Relaxed structures: Co23B6

One point defect at a time was put into Co23B6: B vacancy; B interstitial; C interstitial. The perfect cell has 29 atoms. Its lattice was held, and the atoms relaxed.

Co23B6 (Fm-3m), spin-polarized, relaxed in PBE (Quantum ESPRESSO):
{"group": "Fm-3m", "cell": {"a": 10.413}, "sites": [["B", "24e", 0, 0, 0.2235], ["Co", "4b", 0, 0, 0.5], ["Co", "8c", 0.25, 0.25, 0.25], ["Co", "32f", 0.1196, 0.1196, 0.1196], ["Co", "48i", 0, 0.1688, 0.3312]]}

A neutral B vacancy in Co23B6 (Fm-3m), 29-atom cell, spin-polarized, relaxed in PBE (Quantum ESPRESSO):
{"group": "I4mm", "cell": {"a": 7.363, "c": 10.413}, "sites": [["B", "2a", 0, 0, 0.7773], ["B", "8c", 0.2244, 0.2244, 0.9984], ["Co", "2a", 0, 0, 0.5007], ["Co", "4b", 0, 0.5, 0.2488], ["Co", "8c", 0.1645, 0.1645, 0.3279], ["Co", "8c", 0.17, 0.17, 0.6694], ["Co", "8d", 0, 0.2356, 0.1218], ["Co", "8d", 0, 0.2398, 0.8812], ["Co", "8d", 0, 0.3379, 0.5015]]}

A neutral B interstitial in Co23B6 (Fm-3m), 29-atom cell, spin-polarized, relaxed in PBE (Quantum ESPRESSO):
{"group": "Fm-3m", "cell": {"a": 10.413}, "sites": [["B", "4a", 0, 0, 0], ["B", "24e", 0, 0, 0.2269], ["Co", "4b", 0, 0, 0.5], ["Co", "8c", 0.25, 0.25, 0.25], ["Co", "32f", 0.1191, 0.1191, 0.1191], ["Co", "48i", 0, 0.1688, 0.3312]]}

A neutral C interstitial in Co23B6 (Fm-3m), 29-atom cell, spin-polarized, relaxed in PBE (Quantum ESPRESSO):
{"group": "R3m", "cell": {"a": 7.363, "c": 18.036}, "sites": [["B", "9b", 0.0361, 0.518, 0.7352], ["B", "9b", 0.1848, 0.3697, 0.5866], ["C", "3a", 0, 0, 0.3184], ["Co", "3a", 0, 0, 0.0972], ["Co", "3a", 0, 0, 0.2192], ["Co", "3a", 0, 0, 0.4952], ["Co", "3a", 0, 0, 0.7493], ["Co", "3a", 0, 0, 0.8799], ["Co", "9b", 0.1012, 0.5506, 0.0508], ["Co", "9b", 0.168, 0.3359, 0.9545], ["Co", "9b", 0.17, 0.3401, 0.699], ["Co", "9b", 0.2222, 0.4444, 0.2722], ["Co", "18c", 0.0003, 0.3387, 0.4942]]}
